Relaxed structures: Cd6S3SeTe2

In Cd6S3SeTe2, every Cd atom was replaced by Zn, Hg or Pb. Each began in the structure of Cd6S3SeTe2, and the atoms and the lattice relaxed within its symmetry.

Cd6S3SeTe2 (Cm), relaxed in PBEsol (Quantum ESPRESSO):
{"group": "Cm", "cell": {"a": 15.925, "b": 4.318, "c": 10.274, "beta": 105.67}, "sites": [["Cd", "2a", 0.0612, 0, 0.5999], ["Cd", "2a", 0.112, 0, 0.2097], ["Cd", "2a", 0.2282, 0.5, 0.9601], ["Cd", "2a", 0.2759, 0.5, 0.5772], ["Cd", "2a", 0.3912, 0, 0.2537], ["Cd", "2a", 0.4341, 0, 0.8981], ["S", "2a", 0.019, 0.5, 0.1486], ["S", "2a", 0.2374, 0, 0.0952], ["S", "2a", 0.3452, 0.5, 0.8321], ["Se", "2a", 0.1845, 0, 0.4784], ["Te", "2a", 0.0679, 0.5, 0.7702], ["Te", "2a", 0.3975, 0.5, 0.4228]]}

Hg6S3SeTe2 (Cm), held on the lattice of Cd6S3SeTe2, relaxed in PBEsol (Quantum ESPRESSO):
{"group": "Cm", "cell": {"a": 15.925, "b": 4.318, "c": 10.274, "beta": 105.67}, "sites": [["Hg", "2a", 0.0499, 0, 0.5895], ["Hg", "2a", 0.1186, 0, 0.211], ["Hg", "2a", 0.2244, 0.5, 0.9649], ["Hg", "2a", 0.2711, 0.5, 0.5883], ["Hg", "2a", 0.4048, 0, 0.2579], ["Hg", "2a", 0.4353, 0, 0.8913], ["S", "2a", 0.0249, 0.5, 0.1452], ["S", "2a", 0.2434, 0, 0.0987], ["S", "2a", 0.3452, 0.5, 0.8368], ["Se", "2a", 0.1813, 0, 0.4811], ["Te", "2a", 0.0685, 0.5, 0.7654], ["Te", "2a", 0.3864, 0.5, 0.416]]}
